Computed properties of Cu3AgHg2Sn2S4Se4 (P1)

This crystal was built from Cu2HgSnS2Se2 (Fmm2) by rearranging the Cu and Hg atoms into a pattern of space group P1, then replacing 25% of the Cu by Ag in an ordered pattern.

We optimised the atoms and lattice with plane-wave r2SCAN in VASP. We then ran the hybrid HSE06 (VASP) on the result.

Computing times, on virtual CPUs of a shared Intel Xeon server
Method | k-points | One run
r2SCAN (VASP) | 4×4×3 | 5.1 min on 16 CPUs
LC-ωPBE (VASP) | 2×2×2 | 4.8 min on 16 CPUs
HSE06 (VASP) | 2×2×2 | 4.2 min on 16 CPUs
One run is the wall time to compute the 16-atom cell from scratch, at fixed geometry with those k-points, plus any analysis of its bands, orbitals and charges, which differs between methods.

Spin-orbit coupling is left out of the properties listed below, though the crystal holds Hg. The formation energy's elemental references include the S8 molecule.

The crystal is triclinic, P1 (No. 1), with a = 7.018 Å, b = 7.100 Å, c = 8.027 Å, α = 90.5°, β = 90.4°, γ = 108.7°. Its sites are S (0.877, 0.083, 0.264), (0.403, 0.636, 0.736), (0.876, 0.085, 0.738), (0.412, 0.642, 0.252); Ag (0.239, 0.289, 0.282); Cu (0.749, 0.742, 0.736), (0.757, 0.741, 0.257), (0.259, 0.704, 0.490); Hg (0.271, 0.259, 0.741), (0.778, 0.245, 0.004); Se (0.375, 0.073, 0.491), (0.877, 0.638, 0.996), (0.891, 0.618, 0.498), (0.373, 0.115, 0.020); Sn (0.755, 0.234, 0.498), (0.268, 0.735, 0.998).

At 0 K, the machine-learned potential PET-OMAD-S finds a vibration that is very soft or unstable. Its r2SCAN energy of mixing from Cu2HgSnS2Se2 and Ag2HgSnS2Se2 in the P1 structure is +7 meV/atom.

Band gap (eV): r2SCAN gives 0.00, HSE06 gives 0.46
Formation energy (eV/atom): r2SCAN gives −0.324
Volume per atom (Å³): r2SCAN gives 23.68

It has no band gap in r2SCAN. GAM in the program VASP disagrees on the volume per atom, giving 26.10 Å³.